Relaxed structures: Cd8S4SeTe3

The amount of Ag in Cd8S4SeTe3 was varied, by putting it in place of one Cd atom (site 4 of 8) in cells of 32 and 16 atoms. In each cell the atoms and the lattice relaxed.

Cd8S4SeTe3 (Cm), relaxed in PBEsol:
{"group": "Cm", "cell": {"a": 15.988, "b": 4.318, "c": 14.913, "beta": 117.77}, "sites": [["Cd", "2a", 0.0023, 0.5, 0.2513], ["Cd", "2a", 0.0117, 0, 0.5059], ["Cd", "2a", 0.0141, 0, 0.0059], ["Cd", "2a", 0.0147, 0.5, 0.7597], ["Cd", "2a", 0.2339, 0, 0.2769], ["Cd", "2a", 0.2354, 0.5, 0.5311], ["Cd", "2a", 0.237, 0, 0.7859], ["Cd", "2a", 0.2464, 0.5, 0.0479], ["S", "2a", 0.0557, 0, 0.1955], ["S", "2a", 0.0579, 0.5, 0.4445], ["S", "2a", 0.0598, 0, 0.6969], ["S", "2a", 0.0671, 0.5, 0.952], ["Se", "2a", 0.3134, 0, 0.1579], ["Te", "2a", 0.3138, 0.5, 0.4016], ["Te", "2a", 0.316, 0, 0.6571], ["Te", "2a", 0.3168, 0.5, 0.9114]]}

Cd8S4SeTe3 (Cm), relaxed in HSE06:
{"group": "Cm", "cell": {"a": 16.16, "b": 4.365, "c": 15.09, "beta": 117.82}, "sites": [["Cd", "2a", 0.0022, 0.5, 0.2509], ["Cd", "2a", 0.0113, 0, 0.5054], ["Cd", "2a", 0.0137, 0, 0.0057], ["Cd", "2a", 0.0143, 0.5, 0.7591], ["Cd", "2a", 0.2349, 0, 0.2775], ["Cd", "2a", 0.2357, 0.5, 0.5316], ["Cd", "2a", 0.2375, 0, 0.7865], ["Cd", "2a", 0.2463, 0.5, 0.0479], ["S", "2a", 0.0565, 0, 0.1956], ["S", "2a", 0.0582, 0.5, 0.4444], ["S", "2a", 0.0603, 0, 0.6969], ["S", "2a", 0.067, 0.5, 0.9517], ["Se", "2a", 0.3131, 0, 0.1576], ["Te", "2a", 0.3133, 0.5, 0.4018], ["Te", "2a", 0.3155, 0, 0.6572], ["Te", "2a", 0.3164, 0.5, 0.9115]]}

Ag substituting for Cd (site 4 of 8) in Cd8S4SeTe3 (Cm), 6.25% Ag, relaxed in r2SCAN:
32
Lattice="-8.1142 -2.1342 -0.0304 0.0054 -8.5568 -0.0091 1.0614 -2.1259 13.3864" pbc="T T T"
S -1.439 -6.418 0.602
S -1.442 -2.143 0.667
Te -5.763 -6.423 1.145
Te -5.782 -2.117 1.155
Cd -5.319 -8.551 2.926
Cd -5.317 -4.272 2.872
Ag -1.995 -6.414 3.138
Cd -1.987 -2.139 3.239
S -3.109 -8.559 4.071
S -3.129 -4.271 4.067
Te -7.616 -8.54 4.471
Te -7.545 -4.267 4.541
Cd -7.068 -10.629 6.227
Cd -7.066 -6.461 6.237
Cd -3.654 -8.562 6.562
Cd -3.67 -4.254 6.558
S -4.859 -10.686 7.45
S -4.842 -6.41 7.429
Te -1.173 -4.267 7.948
Te -1.163 -8.541 7.954
Cd -0.771 -6.402 9.695
Cd -0.768 -2.132 9.689
Cd -5.32 -10.684 10.01
Cd -5.304 -6.403 9.989
S -6.591 -8.533 10.749
S -6.595 -4.277 10.754
Se -2.907 -10.688 11.222
Se -2.912 -6.394 11.236
Cd -2.561 -8.546 12.737
Cd -2.581 -4.261 12.763
Cd 0.852 -10.664 13.306
Cd 0.865 -6.426 13.319

Ag substituting for Cd (site 4 of 8) in Cd8S4SeTe3 (Cm), 6.25% Ag, relaxed in PBEsol:
32
Lattice="-8.04 -2.1108 -0.0364 0.005 -8.4614 -0.0101 1.0615 -2.1005 13.2405" pbc="T T T"
S -1.437 -6.347 0.63
S -1.43 -2.119 0.662
Te -5.717 -6.355 1.13
Te -5.735 -2.088 1.141
Cd -5.267 -4.223 2.837
Cd -5.264 -8.455 2.901
Ag -1.973 -6.341 3.114
Cd -1.967 -2.116 3.202
S -3.06 -8.443 4.014
S -3.086 -4.243 4.007
Te -7.56 -8.443 4.401
Te -7.479 -4.22 4.483
Cd -6.994 -10.506 6.145
Cd -6.991 -6.393 6.159
Cd -3.611 -8.465 6.482
Cd -3.63 -4.208 6.475
S -4.79 -6.34 7.342
S -4.806 -10.566 7.355
Te -1.147 -8.444 7.857
Te -1.159 -4.218 7.85
Cd -0.755 -6.328 9.585
Cd -0.746 -2.108 9.578
Cd -5.265 -10.563 9.89
Cd -5.252 -6.332 9.876
S -6.525 -8.44 10.631
S -6.527 -4.226 10.637
Se -2.874 -10.565 11.091
Se -2.881 -6.323 11.109
Cd -2.527 -8.45 12.603
Cd -2.549 -4.21 12.625
Cd 0.849 -10.539 13.168
Cd 0.862 -6.358 13.18

Ag substituting for Cd (site 4 of 8) in Cd8S4SeTe3 (Cm), 6.25% Ag, relaxed in HSE06:
32
Lattice="-8.136 -2.1394 -0.0249 -0.0021 -8.549 0.005 1.0586 -2.1451 13.4323" pbc="T T T"
S -1.447 -6.409 0.602
S -1.45 -2.139 0.674
Te -5.783 -6.426 1.157
Te -5.8 -2.126 1.161
Cd -5.338 -8.549 2.947
Cd -5.335 -4.274 2.889
Ag -1.987 -6.41 3.168
Cd -2.003 -2.142 3.253
S -3.136 -8.564 4.105
S -3.155 -4.262 4.093
Te -7.621 -8.554 4.51
Te -7.567 -4.283 4.555
Cd -7.094 -10.645 6.281
Cd -7.084 -6.462 6.281
Cd -3.671 -8.571 6.597
Cd -3.677 -4.264 6.589
S -4.884 -10.692 7.497
S -4.861 -6.418 7.468
Te -1.173 -8.557 7.986
Te -1.173 -4.284 7.972
Cd -0.789 -6.414 9.731
Cd -0.784 -2.149 9.723
Cd -5.327 -6.419 10.036
Cd -5.347 -10.697 10.064
S -6.627 -8.546 10.795
S -6.629 -4.294 10.795
Se -2.927 -10.704 11.278
Se -2.927 -6.412 11.281
Cd -2.579 -8.559 12.794
Cd -2.595 -4.28 12.815
Cd 0.84 -10.675 13.363
Cd 0.859 -6.44 13.366

Ag substituting for Cd (site 4 of 8) in Cd8S4SeTe3 (Cm), 12.5% Ag, relaxed in r2SCAN:
16
Lattice="-0.0016 -4.2292 -0.0011 -8.1156 2.1115 -0.0333 -1.0702 -2.1185 -13.447" pbc="T T T"
S -2.526 -4.234 -12.776
Te -6.842 -4.234 -12.314
Cd -6.346 -2.121 -10.535
Ag -3.096 -4.236 -10.196
S -4.191 -2.121 -9.329
Te -8.658 -2.113 -8.965
Cd -8.114 0.001 -7.216
Cd -4.741 -2.12 -6.854
S -5.934 -0.005 -5.949
Te -2.224 -2.117 -5.494
Cd -1.833 -4.232 -3.711
Cd -6.389 -0.004 -3.393
S -7.678 -2.119 -2.631
Se -3.979 -0.001 -2.182
Cd -3.6 -2.117 -0.637
Cd -0.234 -0.002 -0.053
